Tetragonal SrGe3Si from first principles

SrGe3Si was modelled from SrAl3Si (I4mm) by replacing Al by Ge.

How was it computed?
Our DFT code relaxed the cell in r2SCAN, with our DFT code's soft PAW datasets, plane waves to 500 eV, Gaussian smearing of 0.1 eV. A copy was also relaxed with the hybrid HSE06 (our DFT code).

Computing times, on virtual CPUs of a shared AMD EPYC server
Method | k-points | One run
r2SCAN (our DFT code) | 9×9×9 | 54 s on 1 CPU
LAK (VASP) | 9×9×9 | not given
MS-PBEl (VASP) | 9×9×9 | not given
HSE06 (our DFT code) | 7×7×7 | 56 s on 4 CPUs
HISS (our DFT code) | 7×7×7 | 50 s on 4 CPUs
One run is the wall time to compute the 5-atom cell from scratch, at fixed geometry with those k-points, plus any analysis of its bands, orbitals and charges, which differs between methods.

The cell's proportions changed by 23% as it relaxed. The plasma energy is the unscreened one, from the bands' slopes on the Fermi surface, which was sampled on a fine grid of its own, and not on the k-mesh. It is not the plasmon's energy, which is shifted by transitions between bands. Among metals that have been measured, Drude fits to optical data mostly come within 10% of such values for simple and noble metals. They are up to about 40% lower for transition metals and their compounds, and lower still for strongly correlated ones. The mean over directions is a root mean square, and can be far from the value in any one direction: here the values in the basal plane and along c differ by a factor of up to 3.4. The resistivity is only the part that phonons cause in a perfect, ordered crystal, by the Boltzmann equation with harmonic phonons and no thermal expansion. In tests, half of 74 compounds measured 1.1 to 2 times r2SCAN's value, or 1.2 to 2.1 times PBEsol's, in part from their defects. A quarter measured more, carbides often several times as much, and a few about a third less than was computed. The mean over directions is the inverse of the mean conductivity, and is near a polycrystal's value. HSE06 tends to make a metal's bands too wide and its moments too large, so a GGA is often nearer to measurement.

Where are the atoms?
data_SrGe3Si
_symmetry_space_group_name_H-M 'I4mm'
_symmetry_Int_Tables_number 107
_cell_length_a 4.873
_cell_length_b 4.873
_cell_length_c 9.122
_cell_angle_alpha 90
_cell_angle_beta 90
_cell_angle_gamma 90
loop_
_atom_site_label
_atom_site_fract_x
_atom_site_fract_y
_atom_site_fract_z
Ge1 0 0 0.6374
Ge2 0 0.5 0.2555
Si1 0 0 0.3589
Sr1 0 0 0.0038

What does the calculation predict?
Property | r2SCAN | HSE06
Formation energy (eV/atom) | −0.135 | −0.108
Volume per atom (Å³) | 21.66 | 21.55
Resistivity from phonons at 300 K (mean over directions), in μΩ cm | 20.2 | n/a
Drude plasma energy (mean over directions), in eV | 6.78 | n/a

It has no band gap in r2SCAN. It has none in HSE06 or HISS either. Local-orbital BLYP in the program SIESTA disagrees on the volume per atom, giving 24.66 Å³. PBEsol in our DFT code disagrees on the resistivity from phonons at 300 K (mean over directions), giving 27.6 μΩ cm.

What is known of its stability?
At 0 K, r2SCAN finds no imaginary vibration in a supercell of 135 atoms, though the machine-learned potential PET-MAD-S 1.6 finds it unstable, with imaginary vibration in a supercell of 40 atoms (down to 84i cm⁻¹).